Relaxed structures: VMoNbS6

Biaxial strain was applied to VMoNbS6 in the (001) plane. Positive strain is tensile. Indices refer to the conventional cell of the ordered crystal (Cm). The atoms and the rest of the lattice relaxed, so that the only stress is the imposed one.

VMoNbS6 (Cm), relaxed in HSE06+D3(BJ) (our DFT code):
{"group": "Cm", "cell": {"a": 16.407, "b": 3.165, "c": 6.069, "beta": 107.77}, "sites": [["Mo", "2a", 0.3365, 0, 0.0008], ["Nb", "2a", 0.1702, 0.5, 0.0008], ["S", "2a", 0.0231, 0.5, 0.7505], ["S", "2a", 0.0797, 0.5, 0.2508], ["S", "2a", 0.1948, 0, 0.7274], ["S", "2a", 0.2562, 0, 0.2719], ["S", "2a", 0.3609, 0.5, 0.7346], ["S", "2a", 0.4212, 0.5, 0.2677], ["V", "2a", 0.4913, 0.5, 0.0015]]}

VMoNbS6 (Cm), relaxed in LDA (SIESTA):
{"group": "Cm", "cell": {"a": 16.488, "b": 3.177, "c": 6.042, "beta": 107.83}, "sites": [["Mo", "2a", 0.1638, 0.5, 0.9988], ["Nb", "2a", 0.3308, 0, 0.9993], ["S", "2a", 0.0788, 0, 0.7299], ["S", "2a", 0.1391, 0, 0.2673], ["S", "2a", 0.244, 0.5, 0.7255], ["S", "2a", 0.3055, 0.5, 0.2754], ["S", "2a", 0.42, 0, 0.7447], ["S", "2a", 0.4774, 0, 0.2548], ["V", "2a", 0.0065, 0, 0.9984]]}

VMoNbS6 (Cm), -2% biaxial strain in the (001) plane, relaxed in r2SCAN+D3(BJ) (our DFT code):
{"group": "Cm", "cell": {"a": 16.386, "b": 3.159, "c": 6.313, "beta": 106.97}, "sites": [["Mo", "2a", 0.3363, 0, 0.0007], ["Nb", "2a", 0.1698, 0.5, 0.0007], ["S", "2a", 0.0241, 0.5, 0.7567], ["S", "2a", 0.0791, 0.5, 0.2449], ["S", "2a", 0.1954, 0, 0.7354], ["S", "2a", 0.2549, 0, 0.2645], ["S", "2a", 0.3619, 0.5, 0.7426], ["S", "2a", 0.42, 0.5, 0.2593], ["V", "2a", 0.4925, 0.5, 0.0012]]}

VMoNbS6 (Cm), -2% biaxial strain in the (001) plane, relaxed in rVV10 (our DFT code):
{"group": "Cm", "cell": {"a": 16.617, "b": 3.204, "c": 6.38, "beta": 107.06}, "sites": [["Mo", "2a", 0.1637, 0.5, 0.9993], ["Nb", "2a", 0.3305, 0, 0.9995], ["S", "2a", 0.0798, 0, 0.7395], ["S", "2a", 0.1382, 0, 0.2584], ["S", "2a", 0.2451, 0.5, 0.7347], ["S", "2a", 0.3049, 0.5, 0.2656], ["S", "2a", 0.4206, 0, 0.7537], ["S", "2a", 0.4761, 0, 0.2448], ["V", "2a", 0.0071, 0, 0.9986]]}

VMoNbS6 (Cm), -2% biaxial strain in the (001) plane, relaxed in HSE06+D3(BJ) (our DFT code):
{"group": "Cm", "cell": {"a": 16.077, "b": 3.102, "c": 6.093, "beta": 107.44}, "sites": [["Mo", "2a", 0.3366, 0, 0.0008], ["Nb", "2a", 0.1703, 0.5, 0.0008], ["S", "2a", 0.0229, 0.5, 0.7495], ["S", "2a", 0.0799, 0.5, 0.252], ["S", "2a", 0.1942, 0, 0.7249], ["S", "2a", 0.2565, 0, 0.2743], ["S", "2a", 0.3606, 0.5, 0.7327], ["S", "2a", 0.4217, 0.5, 0.2697], ["V", "2a", 0.4913, 0.5, 0.0013]]}

VMoNbS6 (Cm), -2% biaxial strain in the (001) plane, relaxed in LDA (SIESTA):
{"group": "Cm", "cell": {"a": 16.158, "b": 3.113, "c": 6.079, "beta": 107.37}, "sites": [["Mo", "2a", 0.3364, 0, 0.0009], ["Nb", "2a", 0.1692, 0.5, 0.0007], ["S", "2a", 0.0225, 0.5, 0.7448], ["S", "2a", 0.0801, 0.5, 0.2565], ["S", "2a", 0.1941, 0, 0.7226], ["S", "2a", 0.2561, 0, 0.2766], ["S", "2a", 0.3607, 0.5, 0.7308], ["S", "2a", 0.4215, 0.5, 0.2718], ["V", "2a", 0.4933, 0.5, 0.0015]]}

VMoNbS6 (Cm), -1% biaxial strain in the (001) plane, relaxed in r2SCAN+D3(BJ) (our DFT code):
{"group": "Cm", "cell": {"a": 16.553, "b": 3.192, "c": 6.298, "beta": 107.17}, "sites": [["Mo", "2a", 0.1638, 0.5, 0.9993], ["Nb", "2a", 0.3303, 0, 0.9994], ["S", "2a", 0.0801, 0, 0.7415], ["S", "2a", 0.138, 0, 0.2566], ["S", "2a", 0.2452, 0.5, 0.7366], ["S", "2a", 0.3044, 0.5, 0.2635], ["S", "2a", 0.4209, 0, 0.7555], ["S", "2a", 0.4759, 0, 0.243], ["V", "2a", 0.0075, 0, 0.9986]]}

VMoNbS6 (Cm), -1% biaxial strain in the (001) plane, relaxed in rVV10 (our DFT code):
{"group": "Cm", "cell": {"a": 16.786, "b": 3.237, "c": 6.355, "beta": 107.31}, "sites": [["Mo", "2a", 0.3362, 0, 0.0008], ["Nb", "2a", 0.1694, 0.5, 0.0005], ["S", "2a", 0.0239, 0.5, 0.7551], ["S", "2a", 0.0794, 0.5, 0.2462], ["S", "2a", 0.1952, 0, 0.7351], ["S", "2a", 0.2548, 0, 0.2645], ["S", "2a", 0.3619, 0.5, 0.7423], ["S", "2a", 0.4201, 0.5, 0.2599], ["V", "2a", 0.493, 0.5, 0.0015]]}

VMoNbS6 (Cm), -1% biaxial strain in the (001) plane, relaxed in HSE06+D3(BJ) (our DFT code):
{"group": "Cm", "cell": {"a": 16.242, "b": 3.134, "c": 6.08, "beta": 107.61}, "sites": [["Mo", "2a", 0.1634, 0.5, 0.9992], ["Nb", "2a", 0.3297, 0, 0.9992], ["S", "2a", 0.0786, 0, 0.7313], ["S", "2a", 0.1392, 0, 0.2665], ["S", "2a", 0.2436, 0.5, 0.7269], ["S", "2a", 0.3055, 0.5, 0.2739], ["S", "2a", 0.4202, 0, 0.7485], ["S", "2a", 0.477, 0, 0.25], ["V", "2a", 0.0087, 0, 0.9986]]}

VMoNbS6 (Cm), -1% biaxial strain in the (001) plane, relaxed in LDA (SIESTA):
{"group": "Cm", "cell": {"a": 16.322, "b": 3.145, "c": 6.059, "beta": 107.62}, "sites": [["Mo", "2a", 0.3363, 0, 0.001], ["Nb", "2a", 0.1692, 0.5, 0.0007], ["S", "2a", 0.0225, 0.5, 0.7449], ["S", "2a", 0.0801, 0.5, 0.256], ["S", "2a", 0.1942, 0, 0.7235], ["S", "2a", 0.2561, 0, 0.2756], ["S", "2a", 0.3607, 0.5, 0.7316], ["S", "2a", 0.4214, 0.5, 0.2711], ["V", "2a", 0.4934, 0.5, 0.0015]]}

VMoNbS6 (Cm), +1% biaxial strain in the (001) plane, relaxed in r2SCAN+D3(BJ) (our DFT code):
{"group": "Cm", "cell": {"a": 16.888, "b": 3.256, "c": 6.265, "beta": 107.63}, "sites": [["Mo", "2a", 0.3359, 0, 0.0008], ["Nb", "2a", 0.1696, 0.5, 0.0007], ["S", "2a", 0.0242, 0.5, 0.7572], ["S", "2a", 0.0791, 0.5, 0.2439], ["S", "2a", 0.1959, 0, 0.7384], ["S", "2a", 0.2547, 0, 0.2615], ["S", "2a", 0.3622, 0.5, 0.7455], ["S", "2a", 0.4195, 0.5, 0.2564], ["V", "2a", 0.4928, 0.5, 0.0016]]}

VMoNbS6 (Cm), +1% biaxial strain in the (001) plane, relaxed in rVV10 (our DFT code):
{"group": "Cm", "cell": {"a": 17.125, "b": 3.303, "c": 6.305, "beta": 107.82}, "sites": [["Mo", "2a", 0.3357, 0, 0.001], ["Nb", "2a", 0.1693, 0.5, 0.0005], ["S", "2a", 0.0239, 0.5, 0.7545], ["S", "2a", 0.0795, 0.5, 0.2463], ["S", "2a", 0.1954, 0, 0.7362], ["S", "2a", 0.2546, 0, 0.2633], ["S", "2a", 0.362, 0.5, 0.7441], ["S", "2a", 0.4199, 0.5, 0.2581], ["V", "2a", 0.4937, 0.5, 0.0019]]}

VMoNbS6 (Cm), +1% biaxial strain in the (001) plane, relaxed in HSE06+D3(BJ) (our DFT code):
{"group": "Cm", "cell": {"a": 16.57, "b": 3.197, "c": 6.059, "beta": 107.95}, "sites": [["Mo", "2a", 0.3365, 0, 0.001], ["Nb", "2a", 0.1702, 0.5, 0.0007], ["S", "2a", 0.0232, 0.5, 0.7509], ["S", "2a", 0.0797, 0.5, 0.2502], ["S", "2a", 0.1951, 0, 0.7286], ["S", "2a", 0.2561, 0, 0.2706], ["S", "2a", 0.3611, 0.5, 0.7357], ["S", "2a", 0.421, 0.5, 0.2667], ["V", "2a", 0.4912, 0.5, 0.0017]]}

VMoNbS6 (Cm), +1% biaxial strain in the (001) plane, relaxed in LDA (SIESTA):
{"group": "Cm", "cell": {"a": 16.652, "b": 3.209, "c": 6.023, "beta": 108.05}, "sites": [["Mo", "2a", 0.164, 0.5, 0.9988], ["Nb", "2a", 0.3308, 0, 0.9991], ["S", "2a", 0.079, 0, 0.7312], ["S", "2a", 0.1391, 0, 0.2661], ["S", "2a", 0.2441, 0.5, 0.7264], ["S", "2a", 0.3054, 0.5, 0.2742], ["S", "2a", 0.4201, 0, 0.7452], ["S", "2a", 0.4773, 0, 0.2547], ["V", "2a", 0.0062, 0, 0.9984]]}

VMoNbS6 (Cm), +2% biaxial strain in the (001) plane, relaxed in r2SCAN+D3(BJ) (our DFT code):
{"group": "Cm", "cell": {"a": 17.055, "b": 3.288, "c": 6.246, "beta": 107.87}, "sites": [["Mo", "2a", 0.1644, 0.5, 0.9991], ["Nb", "2a", 0.3304, 0, 0.9993], ["S", "2a", 0.0807, 0, 0.7447], ["S", "2a", 0.1378, 0, 0.2533], ["S", "2a", 0.2454, 0.5, 0.7392], ["S", "2a", 0.304, 0.5, 0.261], ["S", "2a", 0.4209, 0, 0.7562], ["S", "2a", 0.4758, 0, 0.2429], ["V", "2a", 0.0068, 0, 0.9982]]}

VMoNbS6 (Cm), +2% biaxial strain in the (001) plane, relaxed in rVV10 (our DFT code):
{"group": "Cm", "cell": {"a": 17.295, "b": 3.335, "c": 6.27, "beta": 108.05}, "sites": [["Mo", "2a", 0.3353, 0, 0.0011], ["Nb", "2a", 0.1693, 0.5, 0.0006], ["S", "2a", 0.024, 0.5, 0.7539], ["S", "2a", 0.0794, 0.5, 0.2466], ["S", "2a", 0.1954, 0, 0.7364], ["S", "2a", 0.2545, 0, 0.2632], ["S", "2a", 0.3621, 0.5, 0.745], ["S", "2a", 0.4196, 0.5, 0.2573], ["V", "2a", 0.4943, 0.5, 0.0019]]}

VMoNbS6 (Cm), +2% biaxial strain in the (001) plane, relaxed in HSE06+D3(BJ) (our DFT code):
{"group": "Cm", "cell": {"a": 16.734, "b": 3.229, "c": 6.048, "beta": 108.14}, "sites": [["Mo", "2a", 0.3364, 0, 0.0011], ["Nb", "2a", 0.1701, 0.5, 0.0007], ["S", "2a", 0.0233, 0.5, 0.7512], ["S", "2a", 0.0797, 0.5, 0.2496], ["S", "2a", 0.1954, 0, 0.7297], ["S", "2a", 0.256, 0, 0.2694], ["S", "2a", 0.3612, 0.5, 0.7368], ["S", "2a", 0.4207, 0.5, 0.2658], ["V", "2a", 0.4912, 0.5, 0.0018]]}

VMoNbS6 (Cm), +2% biaxial strain in the (001) plane, relaxed in LDA (SIESTA):
{"group": "Cm", "cell": {"a": 16.817, "b": 3.24, "c": 5.998, "beta": 108.2}, "sites": [["Mo", "2a", 0.3356, 0, 0.0013], ["Nb", "2a", 0.1692, 0.5, 0.001], ["S", "2a", 0.0229, 0.5, 0.7453], ["S", "2a", 0.0797, 0.5, 0.2545], ["S", "2a", 0.1948, 0, 0.7268], ["S", "2a", 0.2556, 0, 0.2728], ["S", "2a", 0.3612, 0.5, 0.7353], ["S", "2a", 0.4206, 0.5, 0.2673], ["V", "2a", 0.4944, 0.5, 0.0017]]}

VMoNbS6 (Cm), +2% biaxial strain in the (001) plane, other dimensions held, relaxed in r2SCAN+D3(BJ) (our DFT code):
{"group": "Cm", "cell": {"a": 17.055, "b": 3.288, "c": 6.292, "beta": 107.73}, "sites": [["Mo", "2a", 0.1644, 0.5, 0.9992], ["Nb", "2a", 0.3304, 0, 0.9993], ["S", "2a", 0.0809, 0, 0.7466], ["S", "2a", 0.1376, 0, 0.2516], ["S", "2a", 0.2456, 0.5, 0.741], ["S", "2a", 0.3038, 0.5, 0.259], ["S", "2a", 0.421, 0, 0.7579], ["S", "2a", 0.4755, 0, 0.2411], ["V", "2a", 0.0069, 0, 0.9983]]}

VMoNbS6 (Cm), +2% biaxial strain in the (001) plane, other dimensions held, relaxed in rVV10 (our DFT code):
{"group": "Cm", "cell": {"a": 17.295, "b": 3.335, "c": 6.343, "beta": 107.91}, "sites": [["Mo", "2a", 0.3354, 0, 0.0009], ["Nb", "2a", 0.1693, 0.5, 0.0006], ["S", "2a", 0.0242, 0.5, 0.7566], ["S", "2a", 0.0793, 0.5, 0.2441], ["S", "2a", 0.1956, 0, 0.7394], ["S", "2a", 0.2543, 0, 0.2605], ["S", "2a", 0.3623, 0.5, 0.7475], ["S", "2a", 0.4194, 0.5, 0.2546], ["V", "2a", 0.4942, 0.5, 0.0018]]}

VMoNbS6 (Cm), +2% biaxial strain in the (001) plane, other dimensions held, relaxed in HSE06+D3(BJ) (our DFT code):
{"group": "Cm", "cell": {"a": 16.734, "b": 3.229, "c": 6.079, "beta": 108.11}, "sites": [["Mo", "2a", 0.3364, 0, 0.0009], ["Nb", "2a", 0.1701, 0.5, 0.0007], ["S", "2a", 0.0234, 0.5, 0.7524], ["S", "2a", 0.0796, 0.5, 0.2486], ["S", "2a", 0.1954, 0, 0.731], ["S", "2a", 0.256, 0, 0.2683], ["S", "2a", 0.3612, 0.5, 0.7379], ["S", "2a", 0.4207, 0.5, 0.2645], ["V", "2a", 0.4912, 0.5, 0.0017]]}

VMoNbS6 (Cm), +2% biaxial strain in the (001) plane, other dimensions held, relaxed in LDA (SIESTA):
{"group": "Cm", "cell": {"a": 16.817, "b": 3.24, "c": 6.054, "beta": 108.21}, "sites": [["Mo", "2a", 0.1644, 0.5, 0.9989], ["Nb", "2a", 0.3308, 0, 0.9989], ["S", "2a", 0.0794, 0, 0.7349], ["S", "2a", 0.1389, 0, 0.2628], ["S", "2a", 0.2442, 0.5, 0.7292], ["S", "2a", 0.3052, 0.5, 0.2709], ["S", "2a", 0.4203, 0, 0.7473], ["S", "2a", 0.4771, 0, 0.2526], ["V", "2a", 0.0057, 0, 0.9984]]}
